Computed properties of Cr3Fe (Pm-3n)

This crystal was built from Cr (Pm-3n) by replacing 25% of the Cr by Fe in an ordered pattern.

Our DFT code relaxed the cell in r2SCAN, with our DFT code's soft PAW datasets, plane waves to 500 eV, Gaussian smearing of 0.1 eV. A copy was also relaxed with the hybrid HSEsol (our DFT code), PBEsol (our DFT code) and the machine-learned potential PET-OMat-S.

Computing times, on virtual CPUs of a shared AMD EPYC server
Method | k-points | One run
r2SCAN (our DFT code) | 9×9×9 | 32 s on 1 CPU
PBEsol (our DFT code) | 9×9×9 | 17 s on 1 CPU
r2SCAN+rVV10 (VASP) | 9×9×9 | not given
HSEsol (our DFT code) | 7×7×7 | 31 s on 4 CPUs
RPA@PBEsol (VASP) | n/a | not given
PET-OMat-S | n/a | under 1 s on 1 CPU
PBEsol+DMFT (w2dynamics) | 8×8×8 | not given
One run is the wall time to compute the 8-atom cell from scratch, at fixed geometry with those k-points, plus any analysis of its bands, orbitals and charges, which differs between methods. The RPA's time for a cell covers about twenty starts of its program, on the primitive cell and several k-meshes, which count as one run. DMFT's k-points and times are for primitive cells, which can have fewer atoms, and one run covers its bands and all the iterations of its loop.

The properties listed below are for a state without spin. Of similar compositions that were left so, about one in seven turned out to have a magnetic state that lies lower, so the missing moment may come from the set-up. HSEsol tends to make a metal's bands too wide and its moments too large, so a GGA is often nearer to measurement. HSEsol is HSE06's screened hybrid on PBEsol in place of PBE. The density of states is a broadened average over interpolated bands, and can be 20% or more from the value at the Fermi level itself.

{"space_group": "Pm-3n (No. 223)", "abc_angstrom": [4.451, 4.451, 4.451], "angles": [90, 90, 90], "sites": [["Fe", "2a", 0, 0, 0], ["Cr", "6c", 0, 0.5, 0.25]]}

Property | r2SCAN | HSEsol | PBEsol | PET-OMat-S
Formation energy (eV/atom) | 0.406 | n/a | 0.019 | 0.048
Volume per atom (Å³) | 11.02 | 10.52 | 10.89 | 11.31
Bulk modulus (GPa) | 287 | n/a | 288 | 224
Density of states within 0.4 eV of E_F (states/eV per atom) | 1.34 | 0.90 | 1.39 | n/a
Shear modulus (GPa) | 134 | n/a | 138 | 108
Debye temperature from elasticity (K) | 612 | n/a | 620 | 552

It has no band gap in r2SCAN, and the states at the Fermi level are mainly Cr d and Fe d. It has none in HSEsol either. The force field MEAM disagrees on the volume per atom, giving 12.48 Å³. Dynamical mean-field theory (PBEsol+DMFT in w2dynamics; U = 4.5 eV and J = 0.7 eV on Cr d; U = 6.6 eV and J = 0.82 eV on Fe d) describes the paramagnet at 600 K. Such results depend on U and J. The paramagnet is a Fermi liquid. It has a mass enhancement of 1.5 and no large unscreened d moment.

At 0 K, PET-OMat-S finds no imaginary vibration in a supercell of 64 atoms. In r2SCAN it is unstable against its elements, as long as it has no moment. The RPA's numerical error is about 5 meV per atom in a crystal with a clear gap and 15 in one without (40 in a magnetic metal), or at times three times that, so it doesn't resolve smaller differences. Its formation energies count from magnetic elements whose own energies can be 0.1 to 0.2 eV per atom off. In RPA@PBEsol (VASP), at the r2SCAN geometry and so with some strain energy, this crystal's formation energy from the elements is 0.089 eV/atom.